Computed properties of Ta3NbV6Al2 (R3m)

Ta3NbV6Al2 was modelled from Nb2V3Al (R-3m) by replacing 75% of the Nb by Ta in an ordered pattern.

Method
The geometry is from r2SCAN (our DFT code, 500 eV cutoff) under symmetry constraints. Values from PBEsol (our DFT code), the machine-learned potential PET-OMat-S and BEEF-vdW (VASP) follow a separate relaxation.

Computing times, on virtual CPUs of a shared AMD EPYC server
Method | k-points | One run
r2SCAN (our DFT code) | 7×7×7 | 2.3 min on 1 CPU
PBEsol (our DFT code) | 7×7×7 | 74 s on 1 CPU
BEEF-vdW (VASP) | 7×7×7 | not given
PET-OMat-S | n/a | under 1 s on 1 CPU
One run is the wall time to compute the 12-atom cell from scratch, at fixed geometry with those k-points, plus any analysis of its bands, orbitals and charges, which differs between methods.

BEEF-vdW is a GGA with nonlocal correlation for dispersion forces, fitted with surface chemistry in mind. The density of states is a broadened average over interpolated bands, and can be 20% or more from the value at the Fermi level itself.

Properties
Formation energy (eV/atom): r2SCAN gives −0.168, PBEsol gives −0.139, PET-OMat-S gives −0.146, BEEF-vdW gives −0.148
Volume per atom (Å³): r2SCAN gives 15.10, PBEsol gives 14.79, PET-OMat-S gives 15.30, BEEF-vdW gives 15.31
Bulk modulus (GPa): PBEsol gives 192, PET-OMat-S gives 171
Density of states within 0.4 eV of E_F (states/eV per atom): r2SCAN gives 1.03, PBEsol gives 1.05, BEEF-vdW gives 1.13
Shear modulus (GPa): PBEsol gives 77, PET-OMat-S gives 64
Debye temperature from elasticity (K): PBEsol gives 390, PET-OMat-S gives 360

It has no band gap in r2SCAN, and the states at the Fermi level are mainly V d and Ta d.

Stability
At 0 K, r2SCAN finds no imaginary vibration at the zone centre.

Structure
The crystal is trigonal (R3m). Its primitive cell in extended XYZ format, in Å:
12
Lattice="3.3614 2.6007 -2.4538 0 0 4.9075 4.1946 -7.7365 2.4538" pbc="T T T"
Al 0 -0.001 4.908
Al 3.777 -2.566 2.454
V 5.671 -3.857 3.68
V 1.887 -1.278 1.23
V 5.671 -3.857 1.227
V 1.887 -1.278 3.678
V 3.991 -5.157 2.454
V 3.564 0.019 2.454
Ta 4.563 -1.268 0
Ta 4.99 -6.45 4.908
Ta 2.573 1.305 0
Nb 2.986 -3.859 4.908